Relaxed structures: BaLaFeO4

In BaLaFeO4, every Fe atom was replaced by Al or Mn. Each began in the structure of BaLaFeO4, and the atoms and the lattice relaxed within its symmetry.

BaLaFeO4 (I4mm), spin-polarized, relaxed in r2SCAN (VASP):
{"group": "I4mm", "cell": {"a": 3.912, "c": 13.471}, "sites": [["Ba", "2a", 0, 0, 0.9987], ["Fe", "2a", 0, 0, 0.3394], ["La", "2a", 0, 0, 0.714], ["O", "2a", 0, 0, 0.1941], ["O", "2a", 0, 0, 0.5473], ["O", "4b", 0, 0.5, 0.345]]}

BaLaFeO4 (I4mm), spin-polarized, relaxed in PBEsol (VASP) (doubtful):
{"group": "I4mm", "cell": {"a": 3.775, "c": 13.616}, "sites": [["Ba", "2a", 0, 0, 0.9999], ["Fe", "2a", 0, 0, 0.3443], ["La", "2a", 0, 0, 0.7122], ["O", "2a", 0, 0, 0.1926], ["O", "2a", 0, 0, 0.5454], ["O", "4b", 0, 0.5, 0.3445]]}

BaLaAlO4 (I4mm), relaxed in r2SCAN (VASP):
{"group": "I4mm", "cell": {"a": 3.849, "c": 12.812}, "sites": [["Al", "2a", 0, 0, 0.3564], ["Ba", "2a", 0, 0, 0.0007], ["La", "2a", 0, 0, 0.7176], ["O", "2a", 0, 0, 0.2017], ["O", "2a", 0, 0, 0.5148], ["O", "4b", 0, 0.5, 0.3461]]}

BaLaMnO4 (I4mm), spin-polarized, relaxed in PBEsol (VASP):
{"group": "I4mm", "cell": {"a": 3.909, "c": 12.728}, "sites": [["Ba", "2a", 0, 0, 0.9986], ["La", "2a", 0, 0, 0.7162], ["Mn", "2a", 0, 0, 0.3535], ["O", "2a", 0, 0, 0.1964], ["O", "2a", 0, 0, 0.5291], ["O", "4b", 0, 0.5, 0.3448]]}

BaLaAlO4 (I4mm), held on the lattice of BaLaFeO4, relaxed in r2SCAN (VASP):
{"group": "I4mm", "cell": {"a": 3.912, "c": 13.461}, "sites": [["Al", "2a", 0, 0, 0.3371], ["Ba", "2a", 0, 0, 0.999], ["La", "2a", 0, 0, 0.7136], ["O", "2a", 0, 0, 0.2005], ["O", "2a", 0, 0, 0.5431], ["O", "4b", 0, 0.5, 0.3451]]}

BaLaAlO4 (I4mm), held on the lattice of BaLaFeO4, relaxed in PBEsol (VASP):
{"group": "I4mm", "cell": {"a": 3.775, "c": 13.617}, "sites": [["Al", "2a", 0, 0, 0.3371], ["Ba", "2a", 0, 0, 0.9989], ["La", "2a", 0, 0, 0.7126], ["O", "2a", 0, 0, 0.1995], ["O", "2a", 0, 0, 0.5444], ["O", "4b", 0, 0.5, 0.3454]]}
